Relaxed structures: TiFeH2

The amount of Al in TiFeH2 was varied, by putting it in place of one Fe atom in cells of 32 and 16 atoms. In each cell the atoms and the lattice relaxed.

TiFeH2 (Cmmm), relaxed in PBEsol (Quantum ESPRESSO) (doubtful):
{"group": "Cmmm", "cell": {"a": 6.039, "b": 6.917, "c": 2.756}, "sites": [["Fe", "4g", 0.2058, 0.5, 0], ["H", "2a", 0, 0, 0], ["H", "2c", 0, 0.5, 0.5], ["H", "4e", 0.25, 0.25, 0], ["Ti", "4j", 0, 0.2171, 0.5]]}

Al substituting for Fe in TiFeH2 (Cmmm), 12.5% Al, spin-polarized, relaxed in PBEsol (Quantum ESPRESSO) (doubtful):
{"group": "Imm2", "cell": {"a": 7.052, "b": 10.969, "c": 6.137}, "sites": [["Al", "2a", 0, 0, 0.8016], ["Fe", "2a", 0, 0, 0.1995], ["Fe", "2b", 0, 0.5, 0.1953], ["Fe", "2b", 0, 0.5, 0.7837], ["Fe", "4d", 0, 0.2425, 0.7831], ["Fe", "4d", 0, 0.252, 0.2053], ["H", "2a", 0, 0, 0.4669], ["H", "2b", 0, 0.5, 0.4948], ["H", "4c", 0.2264, 0.5, 0.244], ["H", "4c", 0.25, 0.5, 0.7453], ["H", "4d", 0, 0.1327, 0.044], ["H", "4d", 0, 0.2472, 0.4931], ["H", "4d", 0, 0.3768, 0.0104], ["H", "8e", 0.2485, 0.2523, 0.2502], ["Ti", "8e", 0.2122, 0.3741, 0.5034], ["Ti", "8e", 0.2224, 0.1262, 0.4982]]}

Al substituting for Fe in TiFeH2 (Cmmm), 25% Al, spin-polarized, relaxed in PBEsol (Quantum ESPRESSO) (doubtful):
16
Lattice="4.7592 -2.7183 -0.0946 -0.6794 2.7183 4.7114 -0.6794 -2.7183 4.7114" pbc="T T T"
Ti 0.849 -1.366 1.33
H 4.267 -2.718 2.088
Ti 3.255 -4.084 3.314
Ti 3.255 -1.353 3.314
Fe 0.786 -2.718 3.63
Al 0.892 0 3.749
H 4.049 0 4.629
H 3.893 -2.718 4.713
H 1.867 -4.01 4.853
H 1.867 -1.427 4.853
Fe 2.521 -2.718 5.593
Fe 2.503 0 5.572
Ti 0.169 -1.353 6.041
H 1.479 -2.718 6.847
H 3.691 -2.718 6.917
H 1.376 0 6.991
